RbTl2F7 (Cmmm)

The starting structure is a calculated one, made by putting other elements into a structure from the Materials Project or the Crystallography Open Database and relaxing it with the learned potential PET-OMat.

VASP relaxed the cell in HSE06, with PBE PAW potentials (F, Rb_sv, Tl_d), a 520 eV cutoff, Gaussian smearing of 0.02 eV, 25% exact exchange screened at 0.2 1/Å, Pulay mixing, and energies, forces and stresses corrected to twice the k-points along each axis by r2SCAN's change. A copy was also relaxed with r2SCAN (VASP) and the machine-learned potential PET-MAD-S 1.6.

Computing times, on virtual CPUs of a shared Intel Xeon server
Method | k-points | One run
HSE06 (VASP) | 2×2×3 | 5.6 min on 2 CPUs
r2SCAN (VASP) | 4×4×6 | 7.7 min on 1 CPU
PET-MAD-S 1.6 | n/a | under 1 s on 1 CPU
One run is the wall time to compute the 10-atom cell from scratch, at fixed geometry with those k-points, plus any analysis of its bands, orbitals and charges, which differs between methods. Semilocal runs correct the energies, forces and stresses of HSE06 (VASP) for a coarse k-mesh, and a single run's time leaves them out.

Spin-orbit coupling is left out of the properties listed below, though the crystal holds Tl. The HSE06 k-mesh is coarse, which can put its gap about 0.1 eV off.

The crystal is orthorhombic (Cmmm). Its primitive cell in extended XYZ format, in Å:
10
Lattice="3.4443 -5.6824 0 3.4443 5.6824 0 0 0 4.3432" pbc="T T T"
F 3.444 0 2.172
F 3.444 -2.359 0
F 3.444 2.359 0
F 1.303 1.639 2.172
F 5.585 -1.639 2.172
F 1.303 -1.639 2.172
F 5.585 1.639 2.172
Rb 0 0 0
Tl 3.444 -2.19 2.172
Tl 3.444 2.19 2.172

Tl has 7 F at 2.18 to 2.27 Å.

Property | Method and value
Band gap (eV) | HSE06 gives 3.90, r2SCAN gives 2.66
Formation energy (eV/atom) | HSE06 gives −2.122, r2SCAN gives −2.266, PET-MAD-S 1.6 gives −2.286
Volume per atom (Å³) | HSE06 gives 17.00, r2SCAN gives 16.86, PET-MAD-S 1.6 gives 16.87
Bulk modulus (GPa) | PET-MAD-S 1.6 gives 59
Harmonic-mean electron mass (m_e) | r2SCAN gives 0.428

At 0 K, PBEsol in the program VASP finds it unstable, with imaginary vibration at the zone centre (down to 49i cm⁻¹).